Relaxed structures: Hf3NbC2N2

A uniaxial stress strained Hf3NbC2N2 along [001]. Positive strain is tensile. Indices refer to the conventional cell of the ordered crystal (Cm). On the hexagonal axes of the simpler crystal in which Nb and Hf aren't told apart, [001] is of the type <10-10>. The atoms and the rest of the lattice relaxed, so that the only stress is the imposed one.

Hf3NbC2N2 (Cm), -1.5% uniaxial strain along [001], relaxed in PBE (VASP):
{"group": "Cm", "cell": {"a": 10.748, "b": 3.23, "c": 5.494, "beta": 99.62}, "sites": [["C", "2a", 0.3758, 0, 0.1278], ["C", "2a", 0.3763, 0.5, 0.6228], ["Hf", "2a", 0.0005, 0, 0.0011], ["Hf", "2a", 0.2515, 0.5, 0.2523], ["Hf", "2a", 0.2534, 0, 0.7494], ["N", "2a", 0.1245, 0.5, 0.8753], ["N", "2a", 0.1256, 0, 0.3745], ["Nb", "2a", 0.4924, 0, 0.4968]]}

Hf3NbC2N2 (Cm), -3% uniaxial strain along [001], relaxed in PBE (VASP):
{"group": "Cm", "cell": {"a": 10.781, "b": 3.241, "c": 5.411, "beta": 99.23}, "sites": [["C", "2a", 0.3759, 0, 0.1281], ["C", "2a", 0.3762, 0.5, 0.6227], ["Hf", "2a", 0.0004, 0, 0.0013], ["Hf", "2a", 0.2514, 0.5, 0.2515], ["Hf", "2a", 0.2537, 0, 0.7492], ["N", "2a", 0.1244, 0.5, 0.8749], ["N", "2a", 0.1257, 0, 0.3748], ["Nb", "2a", 0.4923, 0, 0.4975]]}

Hf3NbC2N2 (Cm), -4.5% uniaxial strain along [001], relaxed in PBE (VASP):
{"group": "Cm", "cell": {"a": 10.812, "b": 3.253, "c": 5.327, "beta": 98.76}, "sites": [["C", "2a", 0.3759, 0, 0.1283], ["C", "2a", 0.3762, 0.5, 0.6227], ["Hf", "2a", 0.0004, 0, 0.0015], ["Hf", "2a", 0.2512, 0.5, 0.2509], ["Hf", "2a", 0.254, 0, 0.7491], ["N", "2a", 0.1244, 0.5, 0.8744], ["N", "2a", 0.1257, 0, 0.375], ["Nb", "2a", 0.4922, 0, 0.4981]]}

Hf3NbC2N2 (Cm), -4.5% uniaxial strain along [001], other dimensions held, relaxed in PBE (VASP):
{"group": "Cm", "cell": {"a": 10.699, "b": 3.22, "c": 5.327, "beta": 99.53}, "sites": [["C", "2a", 0.3759, 0, 0.1282], ["C", "2a", 0.3763, 0.5, 0.6227], ["Hf", "2a", 0.0003, 0, 0.002], ["Hf", "2a", 0.2511, 0.5, 0.2503], ["Hf", "2a", 0.2535, 0, 0.7486], ["N", "2a", 0.1243, 0.5, 0.874], ["N", "2a", 0.1255, 0, 0.3753], ["Nb", "2a", 0.493, 0, 0.4989]]}
